SrCuP (P-6m2)

The starting structure is a calculated one from the Alexandria database (agm003160572).

r2SCAN: meta-GGA DFT (our DFT code), gave the structure
HSE06: hybrid DFT (our DFT code), at the r2SCAN geometry
PBEsol: plane-wave DFT (our DFT code), relaxed for itself
PET-OMat-S: machine-learned potential, relaxed for itself

Computing times, on virtual CPUs of a shared AMD EPYC server
Method | k-points | One run
r2SCAN (our DFT code) | 11×11×9 | 31 s on 1 CPU
r2SCAN (VASP) | 11×11×9 | not given
PBEsol (our DFT code) | 11×11×9 | 19 s on 1 CPU
r2SCAN-L (VASP) | 11×11×9 | not given
r2SCAN+SOC (our DFT code) | 11×11×9 | 43 s on 1 CPU
HSE06 (our DFT code) | 10×10×9 | 52 s on 4 CPUs
PET-OMat-S | n/a | under 1 s on 1 CPU
One run is the wall time to compute the 3-atom cell from scratch, at fixed geometry with those k-points, plus any analysis of its bands, orbitals and charges, which differs between methods.

The formation energy's elemental references include orthorhombic P. The Fermi velocity is from interpolated bands, which at times puts it 10 to 20% too low. HSE06 tends to make a metal's bands too wide and its moments too large, so a GGA is often nearer to measurement. The density of states is a broadened average over interpolated bands, and can be 20% or more from the value at the Fermi level itself.

The crystal is hexagonal (P-6m2). Its primitive cell in extended XYZ format, in Å:
3
Lattice="4.0716 0 0 -2.0358 3.5261 0 0 0 4.3382" pbc="T T T"
P 2.036 1.175 2.169
Cu 0 2.351 2.169
Sr 0 0 0

Formation energy (eV/atom): r2SCAN gives −0.941, PBEsol gives −0.842, PET-OMat-S gives −0.810
Volume per atom (Å³): r2SCAN gives 20.76, PBEsol gives 20.14, PET-OMat-S gives 21.01
Bulk modulus (GPa): PBEsol gives 75, PET-OMat-S gives 63
Density of states at E_F (states/eV per atom): r2SCAN gives 0.19, HSE06 gives 0.07, PBEsol gives 0.27
Shear modulus (GPa): PBEsol gives 49, PET-OMat-S gives 48
Debye temperature from elasticity (K): PBEsol gives 379, PET-OMat-S gives 377
Highest phonon at Γ (cm⁻¹): PBEsol gives 279, PET-OMat-S gives 258
Mean Fermi velocity (10⁵ m/s): r2SCAN gives 3.3, PBEsol gives 3.4

It has no band gap in r2SCAN. It has none in HSE06 either.

A sample of this composition has been made, with a cell that fits P63/mmc (quoted by Bioud et al., 2025).

At 0 K, PBEsol finds no imaginary vibration at the zone centre.